Crystal record: Li2CdPbO4 (Pmm2)

This crystal was modelled from Li2CdSnO4 (Pmm2; itself made from LiMnO2 by substitution) by replacing Sn by Hf, then replacing Hf by Pb.

Method
PBEsol: plane-wave DFT (VASP), gave the structure
HSE06@PBE: hybrid DFT (GPAW), at the PBEsol geometry
MACE-MPA-0: machine-learned potential, relaxed for itself
r2SCAN: meta-GGA DFT (VASP), at the PBEsol geometry

Computing times, on virtual CPUs of a shared server
Method | k-points | One run
PBEsol (VASP) | 9×7×4 | not given
r2SCAN (VASP) | 9×7×4 | not given
HSE06@PBE (GPAW) | 5×4×2 | 4.6 min on 2 CPUs
MACE-MPA-0 | n/a | under 1 s on 1 CPU
One run is the wall time to compute the 8-atom cell from scratch, at fixed geometry with those k-points, plus any analysis of its bands, orbitals and charges, which differs between methods.

Spin-orbit coupling is left out of the properties listed below, though the crystal holds Pb.

Structure
Orthorhombic, Pmm2 (No. 25), with a = 3.266 Å, b = 4.234 Å, c = 6.874 Å
Li 1d (1/2, 1/2, 0.422), 1a (0, 0, 0.568)
O 1c (1/2, 0, 0.398), 1b (0, 1/2, 0.066), 1c (1/2, 0, 0.895), 1b (0, 1/2, 0.630)
Cd 1a (0, 0, 0.172)
Pb 1d (1/2, 1/2, 0.848)

Pb has 6 O at 2.14 to 2.22 Å.

Properties
Property | PBEsol | HSE06@PBE | MACE-MPA-0 | r2SCAN
Band gap (eV) | 0.20 | 1.28 | n/a | 0.48
Formation energy (eV/atom) | −1.355 | n/a | −1.421 | n/a
Volume per atom (Å³) | 11.88 | n/a | 12.29 | n/a

Stability
At 0 K, MACE-MPA-0 finds it unstable, with imaginary vibration at the zone centre (down to 38i cm⁻¹).